Relaxed structures: Cu8Si

Films of Cu8Si were cut with (100), (110) or (101) faces. Each has the bulk's composition, and bare surfaces. The in-plane lattice was held at the bulk's, and all atoms relaxed.

Cu8Si (I4/mmm), relaxed in PBEsol:
{"group": "I4/mmm", "cell": {"a": 7.522, "c": 3.628}, "sites": [["Cu", "8h", 0.1653, 0.1653, 0.5], ["Cu", "8i", 0, 0.3321, 0], ["Si", "2a", 0, 0, 0]]}

The (100) surface of Cu8Si (I4/mmm), 15.0 Å film, relaxed in r2SCAN:
36
Lattice="3.6485 0 0 0 7.5372 0 0 0 26.8082" pbc="T T F"
Cu 0 2.524 6.603
Cu 0 5.013 6.603
Cu 0 0 6.653
Si 1.824 3.769 7.573
Cu 1.824 1.272 7.735
Cu 1.824 6.265 7.735
Cu 0 2.522 9.03
Cu 0 5.016 9.03
Cu 0 0 9.072
Cu 1.824 3.769 10.188
Cu 1.824 1.245 10.284
Cu 1.824 6.292 10.284
Cu 0 2.504 11.517
Cu 0 5.033 11.517
Si 0 0 11.561
Cu 1.824 3.769 12.746
Cu 1.824 1.241 12.768
Cu 1.824 6.296 12.768
Cu 0 2.527 14.04
Cu 0 5.01 14.04
Cu 0 0 14.062
Si 1.824 3.769 15.247
Cu 1.824 1.264 15.291
Cu 1.824 6.273 15.291
Cu 0 2.523 16.524
Cu 0 5.014 16.524
Cu 0 0 16.62
Cu 1.824 3.769 17.736
Cu 1.824 1.247 17.778
Cu 1.824 6.29 17.778
Cu 0 2.496 19.073
Cu 0 5.041 19.073
Si 0 0 19.235
Cu 1.824 1.245 20.206
Cu 1.824 3.769 20.155
Cu 1.824 6.293 20.206

The (100) surface of Cu8Si (I4/mmm), 15.0 Å film, relaxed in PBEsol:
36
Lattice="3.6278 0 0 0 7.522 0 0 0 26.8082" pbc="T T F"
Cu 0 2.519 6.614
Cu 0 5.003 6.614
Cu 0 0 6.657
Si 1.814 3.761 7.6
Cu 1.814 1.268 7.746
Cu 1.814 6.254 7.746
Cu 0 2.515 9.041
Cu 0 5.007 9.041
Cu 0 0 9.074
Cu 1.814 3.761 10.202
Cu 1.814 1.245 10.287
Cu 1.814 6.277 10.287
Cu 0 2.501 11.524
Cu 0 5.021 11.524
Si 0 0 11.558
Cu 1.814 1.24 12.769
Cu 1.814 3.761 12.751
Cu 1.814 6.282 12.769
Cu 0 2.521 14.039
Cu 0 5.001 14.039
Cu 0 0 14.057
Cu 1.814 1.26 15.285
Si 1.814 3.761 15.25
Cu 1.814 6.262 15.285
Cu 0 2.516 16.521
Cu 0 5.006 16.521
Cu 0 0 16.607
Cu 1.814 3.761 17.735
Cu 1.814 1.246 17.767
Cu 1.814 6.276 17.767
Cu 0 2.493 19.062
Cu 0 5.028 19.062
Si 0 0 19.208
Cu 1.814 1.242 20.195
Cu 1.814 3.761 20.152
Cu 1.814 6.279 20.195

The (110) surface of Cu8Si (I4/mmm), 16.0 Å film, relaxed in r2SCAN:
27
Lattice="3.6485 0 0 -1.8243 5.3296 0 0 0 27.1703" pbc="T T F"
Cu 0 0 6.564
Cu 1.824 1.777 6.565
Cu 0 3.552 6.565
Si 1.824 0 8.228
Cu 0 1.768 8.271
Cu 1.824 3.562 8.271
Cu 0 0 10.003
Cu 1.824 1.761 10.025
Cu 0 3.569 10.025
Cu 1.824 0 11.832
Cu 0 1.767 11.813
Cu 1.824 3.562 11.813
Si 0 0 13.585
Cu 1.824 1.765 13.585
Cu 0 3.564 13.585
Cu 1.824 0 15.338
Cu 0 1.767 15.358
Cu 1.824 3.562 15.358
Cu 1.824 1.761 17.145
Cu 0 3.569 17.145
Cu 0 0 17.168
Si 1.824 0 18.942
Cu 0 1.768 18.899
Cu 1.824 3.562 18.899
Cu 0 0 20.606
Cu 1.824 1.777 20.605
Cu 0 3.552 20.605

The (110) surface of Cu8Si (I4/mmm), 16.0 Å film, relaxed in PBEsol:
27
Lattice="3.6278 0 0 -1.8139 5.3188 0 0 0 27.1703" pbc="T T F"
Cu 0 0 6.574
Cu 1.814 1.773 6.577
Cu 0 3.546 6.577
Si 1.814 0 8.242
Cu 0 1.767 8.284
Cu 1.814 3.552 8.284
Cu 0 0 10.014
Cu 1.814 1.759 10.036
Cu 0 3.56 10.036
Cu 1.814 0 11.834
Cu 0 1.764 11.816
Cu 1.814 3.554 11.816
Si 0 0 13.585
Cu 1.814 1.764 13.585
Cu 0 3.555 13.585
Cu 1.814 0 15.336
Cu 0 1.764 15.354
Cu 1.814 3.554 15.354
Cu 1.814 1.759 17.135
Cu 0 3.56 17.135
Cu 0 0 17.156
Si 1.814 0 18.929
Cu 0 1.767 18.886
Cu 1.814 3.552 18.886
Cu 0 0 20.596
Cu 1.814 1.773 20.594
Cu 0 3.546 20.594

The (101) surface of Cu8Si (I4/mmm), 13.1 Å film, relaxed in r2SCAN:
36
Lattice="5.6332 -0.0019 0 -0.5889 5.6023 0 0 0 24.9916" pbc="T T F"
Cu 1.019 0.757 6.631
Cu 2.777 2.571 6.647
Cu 4.398 4.508 6.631
Si 4.439 1.074 7.446
Cu 0.465 2.957 7.528
Cu 2.152 4.83 7.528
Cu 2.195 1.403 8.716
Cu 3.877 3.271 8.716
Cu -0.066 5.131 8.719
Cu -0.108 1.754 9.728
Cu 3.288 5.525 9.728
Cu 1.608 3.624 9.758
Cu 1.611 0.255 10.875
Si 3.288 2.111 10.869
Cu 4.959 3.972 10.875
Cu 4.955 0.609 11.931
Cu 1.031 2.468 11.941
Cu 2.698 4.318 11.941
Cu 2.697 0.967 13.05
Cu 4.363 2.818 13.05
Cu 0.439 4.676 13.06
Cu 0.435 1.314 14.117
Si 2.106 3.175 14.123
Cu 3.783 5.031 14.117
Cu 3.786 1.662 15.233
Cu -0.131 3.533 15.264
Cu 1.517 5.363 15.264
Cu 5.46 0.154 16.273
Cu 1.517 2.014 16.275
Cu 3.199 3.882 16.275
Cu 3.242 0.455 17.464
Cu 4.929 2.329 17.464
Si 0.955 4.212 17.546
Cu 2.618 2.714 18.344
Cu 0.996 0.777 18.361
Cu 4.375 4.529 18.361

The (101) surface of Cu8Si (I4/mmm), 13.1 Å film, relaxed in PBEsol:
36
Lattice="5.6196 0.0001 0 -0.5856 5.589 0 0 0 24.9916" pbc="T T F"
Cu 1.014 0.76 6.652
Cu 2.764 2.572 6.669
Cu 4.384 4.502 6.652
Si 4.424 1.077 7.475
Cu 0.46 2.955 7.549
Cu 2.143 4.824 7.549
Cu 2.183 1.405 8.731
Cu 3.864 3.272 8.731
Cu -0.068 5.123 8.735
Cu -0.108 1.754 9.742
Cu 3.279 5.514 9.742
Cu 1.601 3.619 9.769
Cu 1.605 0.256 10.882
Si 3.278 2.109 10.876
Cu 4.947 3.967 10.882
Cu 4.943 0.609 11.935
Cu 1.026 2.462 11.943
Cu 2.692 4.312 11.943
Cu 2.691 0.963 13.048
Cu 4.357 2.813 13.048
Cu 0.44 4.666 13.057
Cu 0.436 1.308 14.11
Si 2.105 3.166 14.116
Cu 3.778 5.019 14.11
Cu 3.782 1.655 15.222
Cu -0.129 3.521 15.25
Cu 1.519 5.35 15.25
Cu 5.451 0.152 16.257
Cu 1.519 2.003 16.26
Cu 3.2 3.87 16.26
Cu 3.24 0.451 17.442
Cu 4.923 2.32 17.442
Si 0.959 4.198 17.516
Cu 0.999 0.773 18.34
Cu 2.619 2.703 18.323
Cu 4.369 4.515 18.34
